Relaxed structures from a DFT study of interstitial Si in HfO2 (Pca21)

They can include metastable forms and reference structures, such as a clean host or a free molecule. Learned potentials proposed many of the starting structures, and made any amorphous part.

A periodic cell (Hf32O64Si, charge +2), relaxed in HSE06:
97
Lattice="10.4923 0 0 5.2462 -10.0601 0 5.2462 0 -10.1175" pbc="T T T"
Hf 10.66 -8.898 -10.106
Hf 13.241 -6.263 -10.06
Hf 10.641 -3.842 -10.105
Hf 13.283 -1.205 -10.09
Hf 8.056 -1.13 -10.108
Hf 15.951 -3.796 -10.023
Hf 18.637 -6.177 -9.945
O 14.53 -9.851 -8.861
O 19.753 -9.874 -8.858
O 14.534 -4.852 -8.916
O 6.649 -0.188 -8.863
O 11.893 -0.198 -8.867
O 11.905 -5.222 -8.823
O 17.187 -5.203 -8.765
O 9.32 -4.85 -8.804
O 11.208 -7.898 -8.303
O 16.477 -7.879 -8.343
O 13.815 -7.193 -8.255
O 11.21 -2.852 -8.315
O 5.978 -2.847 -8.282
O 8.585 -2.165 -8.311
O 13.84 -2.19 -8.318
O 8.605 -7.214 -8.224
Hf 12.941 -8.902 -7.574
Hf 18.178 -8.918 -7.59
Hf 15.579 -6.208 -7.623
Hf 12.933 -3.847 -7.595
Hf 5.071 -1.161 -7.584
Hf 10.331 -1.177 -7.604
Hf 10.359 -6.232 -7.516
Hf 7.731 -3.833 -7.537
O 14.35 -4.827 -6.367
O 6.482 -0.212 -6.352
O 9.091 -9.877 -6.349
O 14.348 -9.888 -6.337
O 6.444 -5.239 -6.317
O 11.733 -5.243 -6.283
O 9.097 -4.861 -6.316
O 11.717 -0.211 -6.342
O 7.142 -7.926 -5.776
O 12.388 -7.901 -5.763
O 15.039 -7.205 -5.778
O 12.391 -2.879 -5.782
O 4.525 -2.164 -5.789
O 9.794 -2.224 -5.792
O 9.761 -7.206 -5.707
O 7.15 -2.911 -5.744
Hf 10.642 -8.924 -5.093
Hf 15.9 -8.909 -5.077
Hf 7.937 -6.186 -5.144
Hf 13.329 -6.199 -5.136
Hf 5.361 -3.878 -5.064
Hf 8.054 -1.231 -5.116
Hf 13.27 -1.167 -5.095
Hf 10.686 -3.875 -5.026
O 6.622 -0.386 -3.861
O 14.513 -9.928 -3.832
O 9.182 -9.833 -3.831
O 6.571 -5.232 -3.801
O 12.051 -5.176 -3.778
O 14.526 -4.895 -3.795
O 9.062 -4.756 -3.837
O 11.849 -0.229 -3.811
O 3.302 -2.12 -3.283
O 11.144 -8.281 -3.201
O 5.836 -7.94 -3.236
O 13.607 -7.249 -3.203
O 8.337 -7.084 -3.195
O 5.818 -2.869 -3.237
O 11.18 -2.917 -3.23
O 8.538 -2.14 -3.224
Hf 13.003 -9.202 -2.604
Si 9.385 -5.925 -2.645
Hf 7.51 -3.747 -2.55
Hf 5.026 -1.115 -2.551
Hf 7.623 -8.929 -2.536
Hf 5.055 -6.211 -2.498
Hf 13.004 -3.739 -2.474
Hf 10.334 -1.234 -2.522
Hf 11.688 -6.623 -2.326
O 8.842 -4.958 -1.385
O 14.352 -9.932 -1.253
O 9.075 -9.849 -1.286
O 1.21 -0.187 -1.283
O 6.485 -0.216 -1.276
O 6.353 -5.214 -1.248
O 3.812 -4.85 -1.237
O 11.802 -5.096 -1.083
O 12.426 -7.84 -0.788
O 4.512 -2.172 -0.761
O 7.146 -7.91 -0.726
O 4.529 -7.213 -0.674
O 9.802 -7.188 -0.671
O 7.128 -2.862 -0.705
O 1.903 -2.765 -0.726
O 9.761 -2.232 -0.732
Hf 10.643 -8.869 -0.011

A periodic cell (Hf32O64Si, charge +1, net moment 1 μB), relaxed in HSE06:
97
Lattice="10.4923 0 0 5.2462 -10.0601 0 5.2462 0 -10.1175" pbc="T T T"
Hf 10.649 -8.893 -10.112
Hf 13.235 -6.252 -10.072
Hf 10.66 -3.833 -10.101
Hf 13.279 -1.194 -10.094
Hf 8.055 -1.128 -10.107
Hf 18.618 -6.128 -10.037
Hf 15.935 -3.788 -10.021
O 19.75 -9.873 -8.859
O 14.521 -9.843 -8.855
O 14.515 -4.841 -8.91
O 6.635 -0.186 -8.868
O 11.892 -0.195 -8.865
O 11.892 -5.218 -8.83
O 17.162 -5.208 -8.768
O 9.306 -4.832 -8.801
O 11.195 -7.898 -8.31
O 16.45 -7.897 -8.321
O 8.588 -7.208 -8.25
O 13.797 -7.181 -8.252
O 5.974 -2.847 -8.271
O 11.212 -2.843 -8.294
O 8.571 -2.157 -8.293
O 13.836 -2.189 -8.318
Hf 12.934 -8.9 -7.585
Hf 18.177 -8.897 -7.596
Hf 15.577 -6.205 -7.633
Hf 12.929 -3.852 -7.594
Hf 5.064 -1.161 -7.583
Hf 10.325 -1.169 -7.6
Hf 10.326 -6.234 -7.537
Hf 7.724 -3.849 -7.547
O 14.35 -4.828 -6.364
O 6.477 -0.217 -6.356
O 9.079 -9.885 -6.35
O 14.336 -9.887 -6.333
O 6.441 -5.246 -6.314
O 11.721 -5.245 -6.301
O 9.086 -4.866 -6.309
O 11.707 -0.209 -6.333
O 7.146 -7.929 -5.762
O 12.371 -7.903 -5.796
O 15.042 -7.21 -5.795
O 12.396 -2.884 -5.776
O 4.526 -2.167 -5.78
O 9.795 -2.228 -5.791
O 9.75 -7.215 -5.718
O 7.149 -2.924 -5.736
Hf 13.322 -6.216 -5.155
Hf 10.64 -8.93 -5.094
Hf 15.893 -8.906 -5.068
Hf 7.938 -6.187 -5.124
Hf 5.36 -3.887 -5.057
Hf 8.055 -1.244 -5.116
Hf 13.265 -1.171 -5.084
Hf 10.689 -3.886 -5.03
O 6.615 -0.414 -3.866
O 14.524 -9.956 -3.834
O 9.183 -9.84 -3.828
O 6.568 -5.231 -3.802
O 12.05 -5.19 -3.807
O 14.511 -4.904 -3.792
O 9.083 -4.77 -3.826
O 11.855 -0.223 -3.805
O 13.64 -7.324 -3.299
O 3.298 -2.136 -3.267
O 11.169 -8.288 -3.231
O 5.849 -7.925 -3.235
O 8.371 -7.075 -3.169
O 5.818 -2.886 -3.22
O 11.181 -2.92 -3.239
O 8.539 -2.157 -3.221
Hf 12.993 -9.214 -2.618
Si 9.451 -5.927 -2.62
Hf 7.624 -8.918 -2.533
Hf 5.006 -6.211 -2.481
Hf 7.52 -3.774 -2.55
Hf 13.001 -3.785 -2.47
Hf 10.339 -1.241 -2.52
Hf 5.021 -1.129 -2.543
Hf 11.765 -6.64 -2.313
O 8.883 -4.941 -1.373
O 14.352 -9.924 -1.256
O 9.074 -9.835 -1.288
O 6.386 -5.233 -1.252
O 1.206 -0.174 -1.287
O 6.484 -0.234 -1.282
O 3.904 -4.702 -1.203
O 11.783 -5.052 -1.073
O 12.418 -7.882 -0.764
O 7.148 -7.915 -0.714
O 4.538 -7.192 -0.682
O 7.145 -2.868 -0.706
O 1.897 -2.742 -0.73
O 9.76 -2.214 -0.726
O 4.545 -2.113 -0.709
O 9.796 -7.185 -0.649
Hf 10.644 -8.874 -0.012

A periodic cell (Hf32O64Si), relaxed in HSE06:
97
Lattice="10.4923 0 0 5.2462 -10.0601 0 5.2462 0 -10.1175" pbc="T T T"
Hf 10.674 -8.988 -10.064
Hf 16.012 -8.788 -10.061
Hf 13.272 -1.175 -10.108
Hf 13.374 -6.125 -10.037
Hf 7.948 -1.229 -10.02
O 14.564 -9.969 -8.878
O 17.148 -5.264 -8.871
O 11.881 -5.216 -8.869
O 9.28 -4.846 -8.859
O 11.924 -0.167 -8.854
O 19.74 -9.88 -8.839
O 14.522 -4.818 -8.845
O 6.483 -0.462 -8.738
O 11.155 -7.934 -8.304
O 8.555 -7.194 -8.29
O 11.197 -2.871 -8.321
O 8.555 -2.224 -8.279
O 13.784 -2.188 -8.29
O 16.412 -7.9 -8.236
O 5.9 -2.978 -8.246
O 13.715 -6.994 -7.931
Hf 12.875 -8.893 -7.573
Hf 18.215 -8.903 -7.561
Hf 10.319 -6.209 -7.598
Hf 7.676 -3.901 -7.579
Hf 12.932 -3.895 -7.577
Hf 10.33 -1.21 -7.585
Hf 15.556 -6.188 -7.531
Hf 5.026 -1.25 -7.543
O 14.313 -9.878 -6.355
O 11.704 -0.217 -6.362
O 9.07 -9.91 -6.298
O 6.486 -5.254 -6.301
O 11.705 -5.233 -6.332
O 9.098 -4.857 -6.332
O 14.361 -4.789 -6.287
O 6.442 -0.185 -6.291
O 9.792 -7.225 -5.813
O 7.159 -2.883 -5.764
O 12.394 -2.883 -5.788
O 9.785 -2.172 -5.768
O 7.186 -7.95 -5.734
O 12.396 -7.922 -5.721
O 15.081 -7.167 -5.7
O 4.544 -2.193 -5.703
Hf 15.862 -8.927 -5.122
Hf 8.056 -6.222 -5.071
Hf 13.306 -6.226 -5.077
Hf 10.652 -3.871 -5.057
Hf 8.02 -1.182 -5.066
Hf 13.28 -1.232 -5.061
Hf 10.657 -8.895 -5.028
Hf 5.427 -3.895 -5.036
O 11.835 -0.255 -3.878
O 9.261 -9.907 -3.761
O 14.498 -9.878 -3.81
O 6.666 -5.246 -3.778
O 11.912 -5.229 -3.825
O 14.536 -4.862 -3.769
O 9.265 -4.843 -3.804
O 6.641 -0.221 -3.778
O 5.916 -7.915 -3.345
O 8.628 -7.241 -3.335
O 8.552 -2.182 -3.252
O 11.205 -7.908 -3.232
O 13.814 -7.198 -3.22
O 5.938 -2.875 -3.228
O 11.189 -2.891 -3.241
O 3.309 -2.168 -3.226
Hf 7.624 -8.902 -2.781
Hf 10.359 -6.193 -2.554
Hf 12.948 -8.902 -2.532
Hf 5.1 -6.24 -2.503
Hf 7.703 -3.88 -2.521
Hf 12.954 -3.887 -2.538
Hf 5.092 -1.226 -2.519
Hf 10.289 -1.205 -2.535
O 14.31 -9.908 -1.269
O 6.478 -5.192 -1.256
O 11.772 -5.212 -1.301
O 3.877 -4.838 -1.261
O 9.115 -4.789 -1.267
O 1.202 -0.189 -1.341
O 6.41 -0.164 -1.258
O 8.965 -9.62 -1.188
O 7.159 -7.73 -1.067
O 12.481 -7.9 -0.698
O 4.592 -7.24 -0.692
O 9.979 -7.014 -0.734
O 1.904 -2.886 -0.714
O 7.136 -2.833 -0.737
O 9.795 -2.17 -0.693
O 4.5 -2.111 -0.719
Si 8.131 -8.663 -0.016
Hf 13.328 -6.198 0
Hf 10.684 -3.877 -0.009
Hf 5.412 -3.842 -0.015

A periodic cell (Hf32O64Si, charge -1, net moment 1 μB), relaxed in HSE06:
97
Lattice="10.4923 0 0 5.2462 -10.0601 0 5.2462 0 -10.1175" pbc="T T T"
Hf 10.727 -8.993 -10.055
Hf 15.984 -8.79 -10.06
Si 13.414 -8.712 -10.106
Hf 13.394 -6.199 -9.989
Hf 7.95 -1.21 -10.035
O 19.73 -9.874 -8.859
O 17.147 -5.259 -8.876
O 11.877 -5.238 -8.864
O 9.274 -4.842 -8.861
O 14.543 -9.966 -8.833
O 14.521 -4.816 -8.841
O 6.466 -0.459 -8.752
O 11.906 -0.185 -8.848
O 8.539 -7.184 -8.284
O 11.191 -2.887 -8.314
O 8.552 -2.22 -8.271
O 13.778 -2.185 -8.289
O 11.109 -7.957 -8.232
O 16.408 -7.898 -8.236
O 5.896 -2.976 -8.249
O 13.723 -6.974 -7.902
Hf 12.877 -8.863 -7.56
Hf 18.207 -8.906 -7.577
Hf 10.311 -6.205 -7.595
Hf 7.673 -3.892 -7.586
Hf 12.931 -3.901 -7.586
Hf 5.02 -1.241 -7.556
Hf 10.325 -1.216 -7.582
Hf 15.568 -6.178 -7.528
O 11.704 -0.212 -6.365
O 9.068 -9.905 -6.324
O 14.318 -9.871 -6.335
O 6.488 -5.243 -6.296
O 11.708 -5.234 -6.329
O 9.095 -4.849 -6.333
O 14.365 -4.778 -6.282
O 6.441 -0.186 -6.291
O 9.792 -7.208 -5.798
O 7.159 -2.877 -5.763
O 12.393 -2.883 -5.795
O 9.784 -2.17 -5.758
O 7.188 -7.946 -5.743
O 12.404 -7.909 -5.694
O 15.09 -7.158 -5.691
O 4.545 -2.188 -5.712
Hf 15.867 -8.925 -5.119
Hf 8.055 -6.221 -5.068
Hf 13.317 -6.213 -5.068
Hf 10.653 -3.871 -5.058
Hf 8.015 -1.175 -5.063
Hf 13.28 -1.225 -5.08
Hf 10.661 -8.886 -5.04
Hf 5.428 -3.88 -5.024
O 11.834 -0.259 -3.892
O 9.261 -9.909 -3.817
O 14.498 -9.876 -3.807
O 6.668 -5.243 -3.775
O 11.917 -5.221 -3.823
O 14.542 -4.861 -3.764
O 9.263 -4.84 -3.808
O 6.637 -0.213 -3.779
O 5.922 -7.917 -3.341
O 8.628 -7.242 -3.338
O 11.182 -2.892 -3.251
O 11.197 -7.909 -3.229
O 13.818 -7.194 -3.213
O 5.929 -2.868 -3.218
O 3.304 -2.164 -3.243
O 8.538 -2.182 -3.249
Hf 7.642 -8.921 -2.786
Hf 12.946 -8.897 -2.526
Hf 5.109 -6.245 -2.495
Hf 10.354 -6.187 -2.55
Hf 7.698 -3.883 -2.504
Hf 12.953 -3.874 -2.531
Hf 5.071 -1.194 -2.512
Hf 10.285 -1.204 -2.54
O 1.187 -0.207 -1.369
O 14.314 -9.903 -1.275
O 9.011 -9.713 -1.295
O 6.47 -5.197 -1.256
O 11.776 -5.204 -1.306
O 3.87 -4.845 -1.262
O 9.113 -4.788 -1.27
O 6.428 -0.173 -1.258
O 7.207 -7.773 -1.08
O 12.478 -7.886 -0.716
O 4.617 -7.238 -0.674
O 9.999 -6.98 -0.731
O 1.881 -2.878 -0.736
O 7.14 -2.84 -0.721
O 9.781 -2.17 -0.697
O 4.504 -2.133 -0.721
Hf 13.326 -6.203 -0.004
Hf 5.413 -3.851 -0.018
Hf 10.676 -3.878 -0.021
Hf 8.022 -1.162 0

A periodic cell (Hf32O64Si, charge -2), relaxed in HSE06:
97
Lattice="10.4923 0 0 5.2462 -10.0601 0 5.2462 0 -10.1175" pbc="T T T"
Hf 10.583 -3.812 -10.093
Hf 15.915 -3.845 -10.088
Hf 13.272 -1.217 -10.1
Hf 13.365 -6.166 -9.96
Hf 9.961 -8.599 -9.726
O 6.508 -0.285 -8.85
O 11.819 -0.239 -8.878
O 14.526 -9.884 -8.848
O 11.855 -5.254 -8.815
O 17.134 -5.254 -8.798
O 9.218 -4.857 -8.826
O 14.545 -4.829 -8.788
O 19.551 -10.037 -8.677
O 8.644 -7.336 -8.457
O 16.415 -7.909 -8.272
O 11.165 -2.902 -8.25
O 13.804 -2.259 -8.29
O 8.552 -2.169 -8.285
O 5.913 -2.918 -8.236
O 13.797 -7.068 -8.031
O 11.01 -7.979 -7.919
Hf 12.891 -8.861 -7.644
Hf 7.679 -3.834 -7.568
Hf 10.273 -1.198 -7.595
Hf 18.087 -8.945 -7.545
Hf 15.587 -6.2 -7.502
Hf 10.317 -6.137 -7.51
Hf 12.936 -3.891 -7.54
Hf 5.081 -1.208 -7.543
O 11.689 -0.212 -6.382
O 9.07 -9.854 -6.272
O 14.306 -9.869 -6.337
O 6.464 -5.199 -6.268
O 11.701 -5.226 -6.269
O 9.073 -4.83 -6.3
O 14.33 -4.821 -6.257
O 6.451 -0.189 -6.304
O 7.145 -7.873 -5.837
O 9.789 -7.148 -5.769
O 12.403 -2.878 -5.751
O 7.169 -2.85 -5.764
O 4.558 -2.192 -5.761
O 12.443 -7.914 -5.66
O 15.074 -7.163 -5.692
O 9.788 -2.163 -5.739
Hf 10.654 -8.852 -5.056
Hf 15.881 -8.918 -5.087
Hf 13.307 -1.194 -5.055
Hf 8.06 -6.233 -5.024
Hf 13.321 -6.224 -4.987
Hf 5.419 -3.865 -5.004
Hf 10.661 -3.852 -5.004
Hf 8.027 -1.162 -5.048
O 11.867 -0.193 -3.948
O 9.309 -9.958 -3.822
O 14.51 -9.867 -3.774
O 11.926 -5.22 -3.751
O 9.285 -4.866 -3.76
O 6.66 -0.179 -3.794
O 6.722 -5.244 -3.743
O 14.595 -4.883 -3.743
O 5.957 -7.938 -3.358
O 8.753 -7.344 -3.443
O 5.995 -2.862 -3.251
O 3.377 -2.229 -3.294
O 11.254 -7.904 -3.179
O 13.868 -7.198 -3.178
O 11.178 -2.894 -3.223
O 8.567 -2.175 -3.232
Hf 7.704 -8.98 -2.603
Hf 12.982 -8.897 -2.528
Hf 5.212 -6.245 -2.502
Hf 10.29 -6.239 -2.497
Hf 7.704 -3.858 -2.47
Hf 12.947 -3.828 -2.483
Hf 5.123 -1.162 -2.542
Hf 10.349 -1.173 -2.506
O 1.574 -0.735 -1.644
O 9.331 -9.806 -1.356
O 7.337 -7.235 -1.426
O 6.347 -5.01 -1.259
O 6.585 -0.23 -1.281
O 14.414 -9.836 -1.18
O 11.691 -5.244 -1.248
O 3.797 -4.758 -1.24
O 9.103 -4.822 -1.232
O 12.489 -7.925 -0.666
O 4.511 -6.998 -0.718
O 7.149 -2.854 -0.659
O 9.786 -2.167 -0.699
O 4.532 -2.12 -0.73
O 9.873 -7.155 -0.605
O 1.945 -2.975 -0.567
Si 7.079 -8.486 -0.213
Hf 2.777 -1.055 -0.053
Hf 10.693 -8.925 -0.019
Hf 13.217 -6.091 -0.036

A periodic cell (Hf32O64Si, charge -3, net moment 1 μB), relaxed in HSE06:
97
Lattice="10.4923 0 0 5.2462 -10.0601 0 5.2462 0 -10.1175" pbc="T T T"
Hf 15.955 -8.923 -10.064
Hf 15.92 -3.853 -10.094
Hf 10.59 -3.821 -10.113
Hf 13.289 -1.219 -10.089
Hf 13.33 -6.088 -9.971
Hf 10.047 -8.567 -9.796
O 9.191 -4.847 -8.869
O 14.544 -9.906 -8.797
O 17.117 -5.26 -8.828
O 11.843 -5.185 -8.833
O 14.517 -4.795 -8.762
O 6.538 -0.405 -8.755
O 11.854 -0.233 -8.849
O 19.612 -9.989 -8.704
O 8.653 -7.342 -8.528
O 11.15 -2.882 -8.279
O 8.55 -2.182 -8.261
O 13.777 -2.217 -8.268
O 16.416 -7.947 -8.192
O 5.877 -2.942 -8.204
O 11.05 -7.943 -8.035
O 13.723 -7.058 -7.967
Hf 12.85 -8.895 -7.623
Hf 10.309 -6.12 -7.593
Hf 7.649 -3.829 -7.586
Hf 18.124 -8.939 -7.538
Hf 15.543 -6.228 -7.541
Hf 12.923 -3.865 -7.532
Hf 5.077 -1.198 -7.508
Hf 10.274 -1.216 -7.548
O 11.674 -0.2 -6.36
O 14.279 -9.855 -6.299
O 6.455 -5.22 -6.308
O 11.671 -5.22 -6.316
O 9.066 -4.805 -6.316
O 14.321 -4.809 -6.264
O 9.03 -9.863 -6.237
O 6.403 -0.166 -6.247
O 9.747 -7.161 -5.966
O 17.61 -7.867 -5.847
O 12.359 -2.867 -5.765
O 7.155 -2.845 -5.761
O 15.073 -7.161 -5.684
O 4.531 -2.216 -5.746
O 9.772 -2.162 -5.709
O 12.346 -7.898 -5.607
Hf 15.886 -8.907 -5.077
Hf 8.064 -6.234 -5.102
Hf 13.293 -6.222 -5.035
Hf 5.42 -3.883 -5.035
Hf 10.652 -3.887 -4.979
Hf 13.295 -1.222 -5.027
Hf 7.998 -1.143 -5.029
Hf 10.536 -8.747 -4.933
O 12.008 -5.123 -3.859
O 11.853 -0.201 -3.926
O 14.516 -9.866 -3.756
O 8.91 -7.631 -3.82
O 6.722 -5.251 -3.788
O 14.607 -4.886 -3.769
O 4.079 -0.011 -3.787
O 9.272 -4.98 -3.733
O 6.662 -0.165 -3.744
O 6.012 -7.893 -3.32
O 3.353 -2.261 -3.27
O 13.841 -7.207 -3.225
O 5.98 -2.891 -3.239
O 11.146 -2.881 -3.21
O 8.557 -2.198 -3.223
O 11.215 -7.897 -3.041
Hf 7.729 -8.965 -2.62
Hf 5.141 -6.215 -2.557
Hf 12.971 -8.892 -2.499
Hf 7.699 -3.883 -2.49
Hf 12.91 -3.852 -2.501
Hf 5.133 -1.194 -2.496
Hf 10.347 -1.163 -2.492
Hf 9.997 -6.42 -2.314
O 8.083 -7.013 -1.751
O 1.563 -0.666 -1.598
O 9.353 -9.762 -1.329
O 11.653 -5.275 -1.321
O 3.805 -4.753 -1.272
O 14.419 -9.836 -1.189
O 6.377 -5.125 -1.248
O 9.121 -4.719 -1.193
O 6.593 -0.259 -1.243
O 4.427 -7.027 -0.809
O 7.14 -2.87 -0.678
O 4.519 -2.115 -0.696
O 9.8 -2.141 -0.672
O 12.485 -7.96 -0.641
O 1.936 -2.973 -0.564
O 10.01 -7.044 -0.276
Si 7.222 -8.407 -0.213
Hf 13.174 -6.106 -0.082
Hf 2.769 -1.039 -0.006

A periodic cell (Hf32O64Si, charge -4), relaxed in HSE06:
97
Lattice="10.4923 0 0 5.2462 -10.0601 0 5.2462 0 -10.1175" pbc="T T T"
Hf 15.94 -8.916 -10.074
Hf 13.309 -6.149 -10.067
Hf 10.586 -3.811 -10.106
Hf 15.91 -3.849 -10.078
Hf 13.298 -1.219 -10.086
Hf 7.995 -1.034 -10.097
Hf 10.051 -8.568 -9.798
O 11.841 -5.222 -8.855
O 9.191 -4.861 -8.879
O 14.567 -9.931 -8.799
O 17.11 -5.278 -8.836
O 14.489 -4.842 -8.795
O 11.868 -0.235 -8.843
O 19.636 -10.004 -8.698
O 6.612 -0.588 -8.6
O 8.637 -7.335 -8.513
O 11.167 -2.897 -8.274
O 8.595 -2.241 -8.263
O 13.781 -2.24 -8.278
O 16.41 -7.948 -8.208
O 5.837 -3.01 -8.159
O 10.997 -7.987 -7.971
O 13.731 -7.106 -7.983
Hf 12.811 -8.926 -7.638
Hf 15.52 -6.241 -7.554
Hf 10.311 -6.133 -7.601
Hf 12.928 -3.898 -7.562
Hf 7.642 -3.849 -7.59
Hf 18.125 -8.943 -7.542
Hf 5.071 -1.227 -7.472
Hf 10.275 -1.226 -7.548
O 11.661 -0.2 -6.352
O 14.265 -9.871 -6.301
O 6.457 -5.237 -6.314
O 11.679 -5.222 -6.324
O 9.068 -4.807 -6.335
O 14.322 -4.819 -6.278
O 9.006 -9.87 -6.231
O 6.37 -0.166 -6.184
O 9.753 -7.135 -5.952
O 17.603 -7.864 -5.859
O 12.374 -2.868 -5.773
O 7.155 -2.843 -5.768
O 15.064 -7.162 -5.68
O 4.518 -2.223 -5.714
O 9.772 -2.16 -5.702
O 12.346 -7.89 -5.589
Hf 15.886 -8.906 -5.077
Hf 8.065 -6.237 -5.102
Hf 13.287 -6.224 -5.032
Hf 5.426 -3.89 -5.041
Hf 10.659 -3.874 -5.005
Hf 13.284 -1.212 -4.996
Hf 7.99 -1.143 -5.015
Hf 10.536 -8.746 -4.929
O 8.935 -7.661 -3.859
O 11.873 -0.149 -3.907
O 14.526 -9.859 -3.753
O 6.7 -5.231 -3.811
O 11.974 -5.144 -3.842
O 9.268 -4.938 -3.778
O 14.586 -4.871 -3.775
O 4.1 -0.02 -3.787
O 6.68 -0.167 -3.715
O 6.006 -7.858 -3.327
O 13.839 -7.195 -3.216
O 5.981 -2.884 -3.245
O 11.157 -2.86 -3.233
O 3.344 -2.254 -3.244
O 8.559 -2.194 -3.205
O 11.223 -7.896 -3.045
Hf 7.737 -8.859 -2.578
Hf 5.134 -6.195 -2.556
Hf 12.97 -8.886 -2.493
Hf 7.706 -3.9 -2.495
Hf 12.9 -3.846 -2.495
Hf 5.129 -1.19 -2.486
Hf 10.362 -1.148 -2.48
Hf 10.054 -6.353 -2.365
O 8.125 -6.761 -1.95
O 1.569 -0.647 -1.594
O 9.35 -9.748 -1.331
O 11.668 -5.264 -1.313
O 6.36 -5.1 -1.252
O 3.802 -4.745 -1.276
O 14.412 -9.827 -1.191
O 9.167 -4.642 -1.213
O 6.588 -0.249 -1.228
O 4.437 -7.016 -0.804
O 7.142 -2.863 -0.677
O 4.517 -2.109 -0.687
O 12.484 -7.953 -0.64
O 1.925 -2.971 -0.562
O 9.825 -2.109 -0.65
O 10 -7.047 -0.35
Si 7.207 -8.48 -0.144
Hf 13.18 -6.107 -0.08

A periodic cell (Hf32O64Si, charge +3, net moment 1 μB), relaxed in HSE06:
97
Lattice="10.4923 0 0 5.2462 -10.0601 0 5.2462 0 -10.1175" pbc="T T T"
Hf 10.716 -8.869 -10.079
Hf 13.447 -1.213 -10.076
Si 13.84 -8.497 -10.018
Hf 8.205 -1.319 -10.011
Hf 16.319 -8.972 -9.948
O 12.78 -9.582 -9.15
O 9.948 -0.394 -9.053
O 17.787 -9.924 -8.86
O 14.487 -4.842 -8.853
O 15.15 -0.197 -8.941
O 17.12 -5.26 -8.848
O 11.861 -5.227 -8.83
O 9.249 -4.825 -8.843
O 13.793 -7.339 -8.636
O 8.609 -7.245 -8.431
O 5.982 -2.861 -8.37
O 11.199 -2.897 -8.353
O 11.199 -7.88 -8.216
O 16.478 -7.863 -8.191
O 8.515 -2.214 -8.217
O 13.815 -2.239 -8.248
Hf 10.258 -6.213 -7.59
Hf 15.545 -6.186 -7.62
Hf 7.656 -3.928 -7.572
Hf 12.883 -3.872 -7.549
Hf 5.052 -1.391 -7.394
Hf 10.364 -1.362 -7.404
Hf 18.264 -8.684 -7.317
Hf 12.955 -8.632 -7.224
O 14.266 -9.978 -6.377
O 6.427 -0.117 -6.433
O 9.024 -9.983 -6.301
O 6.381 -5.269 -6.311
O 11.641 -5.247 -6.288
O 9.019 -4.889 -6.286
O 14.29 -4.889 -6.311
O 11.646 -0.134 -6.337
O 14.653 -7.415 -6.092
O 9.504 -7.376 -5.938
O 6.986 -2.829 -5.855
O 12.24 -2.819 -5.851
O 4.392 -2.266 -5.654
O 9.639 -2.275 -5.678
O 12.168 -7.791 -5.601
O 17.445 -7.823 -5.632
Hf 15.766 -8.915 -5.088
Hf 7.949 -1.22 -5.067
Hf 10.527 -8.928 -5.04
Hf 7.982 -6.184 -4.974
Hf 13.214 -6.141 -4.984
Hf 5.364 -3.914 -5.011
Hf 10.596 -3.911 -4.984
Hf 13.175 -1.225 -5.03
O 6.538 -0.222 -3.858
O 9.155 -9.878 -3.762
O 14.414 -9.874 -3.828
O 6.592 -5.204 -3.769
O 9.226 -4.884 -3.76
O 14.452 -4.845 -3.779
O 11.765 -0.214 -3.847
O 11.838 -5.233 -3.748
O 13.826 -7.233 -3.316
O 5.919 -2.847 -3.251
O 8.511 -2.143 -3.25
O 11.109 -7.952 -3.232
O 5.878 -7.911 -3.243
O 8.541 -7.224 -3.244
O 11.17 -2.856 -3.246
O 3.26 -2.142 -3.218
Hf 7.591 -8.938 -2.658
Hf 12.908 -8.929 -2.564
Hf 10.306 -6.27 -2.486
Hf 5.025 -6.222 -2.511
Hf 7.674 -3.796 -2.518
Hf 12.905 -3.833 -2.496
Hf 5.064 -1.177 -2.55
Hf 10.286 -1.141 -2.524
O 14.339 -9.83 -1.252
O 6.442 -5.196 -1.279
O 11.683 -5.225 -1.252
O 3.829 -4.849 -1.272
O 9.116 -4.789 -1.296
O 6.522 -0.276 -1.281
O 1.199 -0.137 -1.28
O 8.985 -9.696 -1.16
O 12.439 -7.797 -0.872
O 4.52 -2.222 -0.839
O 9.811 -2.219 -0.804
O 7.29 -7.798 -0.733
O 9.7 -7.252 -0.66
O 4.606 -7.182 -0.708
O 1.939 -2.886 -0.685
O 7.199 -2.906 -0.661
Hf 7.986 -5.896 -0.053
Hf 13.3 -6.184 -0.031
Hf 5.401 -3.851 -0.011
Hf 10.689 -3.851 -0.021
